Relaxed structures: ZrSnS2Se2

Biaxial strain was applied to ZrSnS2Se2 in the (100) plane. Positive strain is tensile. Indices refer to the conventional cell of the ordered crystal (Cm). The atoms and the rest of the lattice relaxed, so that the only stress is the imposed one.

ZrSnS2Se2 (Cm), relaxed in r2SCAN+D3(BJ) (VASP):
{"group": "Cm", "cell": {"a": 13.613, "b": 3.728, "c": 6.533, "beta": 116.55}, "sites": [["S", "2a", 0.1167, 0, 0.4517], ["S", "2a", 0.3829, 0, 0.0527], ["Se", "2a", 0.1318, 0.5, 0.9618], ["Se", "2a", 0.3683, 0.5, 0.5423], ["Sn", "2a", 0.4999, 0.5, 0.9983], ["Zr", "2a", 0.0005, 0.5, 0.4932]]}

ZrSnS2Se2 (Cm), relaxed in LDA (CP2K):
{"group": "Cm", "cell": {"a": 13.126, "b": 3.661, "c": 6.498, "beta": 117.76}, "sites": [["S", "2a", 0.1238, 0, 0.4613], ["S", "2a", 0.3762, 0, 0.0534], ["Se", "2a", 0.1369, 0.5, 0.9643], ["Se", "2a", 0.3625, 0.5, 0.5327], ["Sn", "2a", 0.498, 0.5, 0.9947], ["Zr", "2a", 0.0026, 0.5, 0.4935]]}

ZrSnS2Se2 (Cm), -2.4% biaxial strain in the (100) plane, relaxed in r2SCAN+D3(BJ) (VASP):
{"group": "Cm", "cell": {"a": 13.711, "b": 3.638, "c": 6.376, "beta": 115.54}, "sites": [["S", "2a", 0.1181, 0, 0.4512], ["S", "2a", 0.382, 0, 0.0528], ["Se", "2a", 0.1327, 0.5, 0.9622], ["Se", "2a", 0.3667, 0.5, 0.5397], ["Sn", "2a", 0.4994, 0.5, 0.9979], ["Zr", "2a", 0.0011, 0.5, 0.4962]]}

ZrSnS2Se2 (Cm), -2.4% biaxial strain in the (100) plane, relaxed in PBE+D3(BJ) (GPAW):
{"group": "Cm", "cell": {"a": 13.48, "b": 3.611, "c": 6.377, "beta": 116.5}, "sites": [["S", "2a", 0.123, 0, 0.4591], ["S", "2a", 0.3769, 0, 0.0516], ["Se", "2a", 0.1376, 0.5, 0.9653], ["Se", "2a", 0.3617, 0.5, 0.5321], ["Sn", "2a", 0.4986, 0.5, 0.9962], ["Zr", "2a", 0.0022, 0.5, 0.4956]]}

ZrSnS2Se2 (Cm), -2.4% biaxial strain in the (100) plane, relaxed in LDA (CP2K):
{"group": "Cm", "cell": {"a": 13.334, "b": 3.573, "c": 6.342, "beta": 116.62}, "sites": [["S", "2a", 0.1239, 0, 0.4602], ["S", "2a", 0.3766, 0, 0.0534], ["Se", "2a", 0.1369, 0.5, 0.9646], ["Se", "2a", 0.3618, 0.5, 0.5319], ["Sn", "2a", 0.4979, 0.5, 0.9946], ["Zr", "2a", 0.0029, 0.5, 0.4953]]}

ZrSnS2Se2 (Cm), -1.2% biaxial strain in the (100) plane, relaxed in r2SCAN+D3(BJ) (VASP):
{"group": "Cm", "cell": {"a": 13.664, "b": 3.683, "c": 6.455, "beta": 116.01}, "sites": [["S", "2a", 0.1174, 0, 0.4514], ["S", "2a", 0.3825, 0, 0.0529], ["Se", "2a", 0.1321, 0.5, 0.9619], ["Se", "2a", 0.3675, 0.5, 0.5411], ["Sn", "2a", 0.4996, 0.5, 0.9979], ["Zr", "2a", 0.0009, 0.5, 0.4948]]}

ZrSnS2Se2 (Cm), -1.2% biaxial strain in the (100) plane, relaxed in PBE+D3(BJ) (GPAW):
{"group": "Cm", "cell": {"a": 13.395, "b": 3.655, "c": 6.456, "beta": 116.97}, "sites": [["S", "2a", 0.1226, 0, 0.4592], ["S", "2a", 0.3771, 0, 0.0518], ["Se", "2a", 0.1373, 0.5, 0.965], ["Se", "2a", 0.3623, 0.5, 0.5331], ["Sn", "2a", 0.4987, 0.5, 0.9962], ["Zr", "2a", 0.0021, 0.5, 0.4946]]}

ZrSnS2Se2 (Cm), -1.2% biaxial strain in the (100) plane, relaxed in LDA (CP2K):
{"group": "Cm", "cell": {"a": 13.231, "b": 3.617, "c": 6.421, "beta": 117.16}, "sites": [["S", "2a", 0.1239, 0, 0.4606], ["S", "2a", 0.3764, 0, 0.0536], ["Se", "2a", 0.1368, 0.5, 0.9645], ["Se", "2a", 0.3622, 0.5, 0.5323], ["Sn", "2a", 0.4978, 0.5, 0.9944], ["Zr", "2a", 0.0029, 0.5, 0.4946]]}

ZrSnS2Se2 (Cm), +1.2% biaxial strain in the (100) plane, relaxed in r2SCAN+D3(BJ) (VASP):
{"group": "Cm", "cell": {"a": 13.548, "b": 3.773, "c": 6.612, "beta": 117.09}, "sites": [["S", "2a", 0.1159, 0, 0.4518], ["S", "2a", 0.3833, 0, 0.0528], ["Se", "2a", 0.1316, 0.5, 0.9614], ["Se", "2a", 0.3689, 0.5, 0.5437], ["Sn", "2a", 0.0004, 0, 0.9989], ["Zr", "2a", 0.4999, 0, 0.4914]]}

ZrSnS2Se2 (Cm), +1.2% biaxial strain in the (100) plane, relaxed in PBE+D3(BJ) (GPAW):
{"group": "Cm", "cell": {"a": 13.207, "b": 3.744, "c": 6.612, "beta": 118.14}, "sites": [["S", "2a", 0.1219, 0, 0.4599], ["S", "2a", 0.377, 0, 0.0512], ["Se", "2a", 0.1373, 0.5, 0.9641], ["Se", "2a", 0.3634, 0.5, 0.535], ["Sn", "2a", 0.4997, 0.5, 0.9982], ["Zr", "2a", 0.0007, 0.5, 0.4915]]}

ZrSnS2Se2 (Cm), +1.2% biaxial strain in the (100) plane, relaxed in LDA (CP2K):
{"group": "Cm", "cell": {"a": 13.037, "b": 3.705, "c": 6.577, "beta": 118.36}, "sites": [["S", "2a", 0.1234, 0, 0.4618], ["S", "2a", 0.3761, 0, 0.0535], ["Se", "2a", 0.137, 0.5, 0.964], ["Se", "2a", 0.3631, 0.5, 0.5334], ["Sn", "2a", 0.4982, 0.5, 0.9949], ["Zr", "2a", 0.0023, 0.5, 0.4924]]}

ZrSnS2Se2 (Cm), +2.4% biaxial strain in the (100) plane, relaxed in r2SCAN+D3(BJ) (VASP):
{"group": "Cm", "cell": {"a": 13.479, "b": 3.817, "c": 6.69, "beta": 117.64}, "sites": [["S", "2a", 0.1152, 0, 0.4517], ["S", "2a", 0.3836, 0, 0.0532], ["Se", "2a", 0.1314, 0.5, 0.9609], ["Se", "2a", 0.3696, 0.5, 0.545], ["Sn", "2a", 0.0008, 0, 0.9995], ["Zr", "2a", 0.4994, 0, 0.4897]]}

ZrSnS2Se2 (Cm), +2.4% biaxial strain in the (100) plane, relaxed in PBE+D3(BJ) (GPAW):
{"group": "Cm", "cell": {"a": 13.13, "b": 3.789, "c": 6.691, "beta": 118.77}, "sites": [["S", "2a", 0.1213, 0, 0.4604], ["S", "2a", 0.377, 0, 0.0512], ["Se", "2a", 0.1372, 0.5, 0.9635], ["Se", "2a", 0.3641, 0.5, 0.536], ["Sn", "2a", 0.0001, 0, 0.9992], ["Zr", "2a", 0.0002, 0.5, 0.4898]]}

ZrSnS2Se2 (Cm), +2.4% biaxial strain in the (100) plane, relaxed in LDA (CP2K):
{"group": "Cm", "cell": {"a": 12.951, "b": 3.748, "c": 6.654, "beta": 118.98}, "sites": [["S", "2a", 0.123, 0, 0.4623], ["S", "2a", 0.376, 0, 0.0536], ["Se", "2a", 0.1371, 0.5, 0.9636], ["Se", "2a", 0.3636, 0.5, 0.5341], ["Sn", "2a", 0.4984, 0.5, 0.9953], ["Zr", "2a", 0.0019, 0.5, 0.4911]]}

ZrSnS2Se2 (Cm), +2.4% biaxial strain in the (100) plane, other dimensions held, relaxed in r2SCAN+D3(BJ) (VASP):
{"group": "Cm", "cell": {"a": 13.679, "b": 3.817, "c": 6.69, "beta": 117.11}, "sites": [["S", "2a", 0.1132, 0, 0.4497], ["S", "2a", 0.3858, 0, 0.0554], ["Se", "2a", 0.1292, 0.5, 0.959], ["Se", "2a", 0.3716, 0.5, 0.5471], ["Sn", "2a", 0.0006, 0, 0.9988], ["Zr", "2a", 0.4996, 0, 0.49]]}

ZrSnS2Se2 (Cm), +2.4% biaxial strain in the (100) plane, other dimensions held, relaxed in PBE+D3(BJ) (GPAW):
{"group": "Cm", "cell": {"a": 13.365, "b": 3.789, "c": 6.691, "beta": 118.1}, "sites": [["S", "2a", 0.119, 0, 0.4578], ["S", "2a", 0.3798, 0, 0.0542], ["Se", "2a", 0.1344, 0.5, 0.9617], ["Se", "2a", 0.3665, 0.5, 0.5382], ["Sn", "2a", 0.4996, 0.5, 0.9978], ["Zr", "2a", 0.0007, 0.5, 0.4903]]}

ZrSnS2Se2 (Cm), +2.4% biaxial strain in the (100) plane, other dimensions held, relaxed in LDA (CP2K):
{"group": "Cm", "cell": {"a": 13.199, "b": 3.748, "c": 6.654, "beta": 118.32}, "sites": [["S", "2a", 0.1205, 0, 0.4598], ["S", "2a", 0.379, 0, 0.057], ["Se", "2a", 0.134, 0.5, 0.9617], ["Se", "2a", 0.3662, 0.5, 0.5362], ["Sn", "2a", 0.4977, 0.5, 0.9935], ["Zr", "2a", 0.0026, 0.5, 0.4918]]}
